Computed properties of Sn2Zn5SeTe6 (R3m)

This crystal was modelled from Sn2Ge5SeTe6 (R3m; itself made from GeTe by substitution) by replacing Ge by Zn.

How was it computed?
Structure relaxed by PBEsol in a DFT program.

Computing times, on virtual CPUs of a shared AMD EPYC server
Method | k-points | One run
PBEsol | 8×8×8 | 3.1 min on 2 CPUs
HSE06 | 4×4×4 | 93 s on 6 CPUs
One run is the wall time to compute the 14-atom cell from scratch, at fixed geometry with those k-points, plus any analysis of its bands, orbitals and charges, which differs between methods.

A machine-learned potential finds that this structure, once disturbed, distorts and gains at least 110 meV per atom.

Where are the atoms?
data_Sn2Zn5SeTe6
_symmetry_space_group_name_H-M 'R3m'
_symmetry_Int_Tables_number 160
_cell_length_a 4.08
_cell_length_b 4.08
_cell_length_c 70.58
_cell_angle_alpha 90
_cell_angle_beta 90
_cell_angle_gamma 120
loop_
_atom_site_label
_atom_site_fract_x
_atom_site_fract_y
_atom_site_fract_z
Zn1 0 0 0.0039
Zn2 0 0 0.7153
Zn3 0 0 0.4265
Zn4 0 0 0.1381
Zn5 0 0 0.2918
Se1 0 0 0.493
Sn1 0 0 0.8501
Sn2 0 0 0.5739
Te1 0 0 0.3587
Te2 0 0 0.0715
Te3 0 0 0.7843
Te4 0 0 0.2128
Te5 0 0 0.9344
Te6 0 0 0.6457

What is known of its stability?
At 0 K, PBEsol finds no imaginary vibration at the zone centre.

What does the calculation predict?
Method | Formation energy (eV/atom) | Volume per atom (Å³) | Highest TO phonon at Γ (cm⁻¹)
PBEsol | −0.216 | 24.22 | 160

It has no band gap in PBEsol. The machine-learned potential PET-MAD-S 1.6 has no result, as it relaxes the crystal to another structure.